Relaxed structures: ZrNbN2

A uniaxial stress strained ZrNbN2 along [11-20]. Positive strain is tensile. The atoms and the rest of the lattice relaxed, so that the only stress is the imposed one.

ZrNbN2 (P-6m2), +1.2% uniaxial strain along [11-20], relaxed in PBE (VASP):
{"group": "Amm2", "cell": {"a": 5.561, "b": 3.106, "c": 5.297}, "sites": [["N", "4c", 0.2607, 0, 0.9999], ["Nb", "2b", 0.5, 0, 0.6664], ["Zr", "2a", 0, 0, 0.3339]]}

ZrNbN2 (P-6m2), +2.4% uniaxial strain along [11-20], relaxed in PBE (VASP):
{"group": "Amm2", "cell": {"a": 5.55, "b": 3.143, "c": 5.279}, "sites": [["N", "4c", 0.2606, 0, 0.9997], ["Nb", "2b", 0.5, 0, 0.6663], ["Zr", "2a", 0, 0, 0.3343]]}

ZrNbN2 (P-6m2), +3.6% uniaxial strain along [11-20], relaxed in PBE (VASP):
{"group": "Amm2", "cell": {"a": 5.538, "b": 3.18, "c": 5.262}, "sites": [["N", "4c", 0.2604, 0, 0.9995], ["Nb", "2b", 0.5, 0, 0.6663], ["Zr", "2a", 0, 0, 0.3346]]}

ZrNbN2 (P-6m2), +3.6% uniaxial strain along [11-20], other dimensions held, relaxed in PBE (VASP):
{"group": "Amm2", "cell": {"a": 5.572, "b": 3.18, "c": 5.316}, "sites": [["N", "4c", 0.2606, 0, 0.9997], ["Nb", "2b", 0.5, 0, 0.6669], ["Zr", "2a", 0, 0, 0.3337]]}
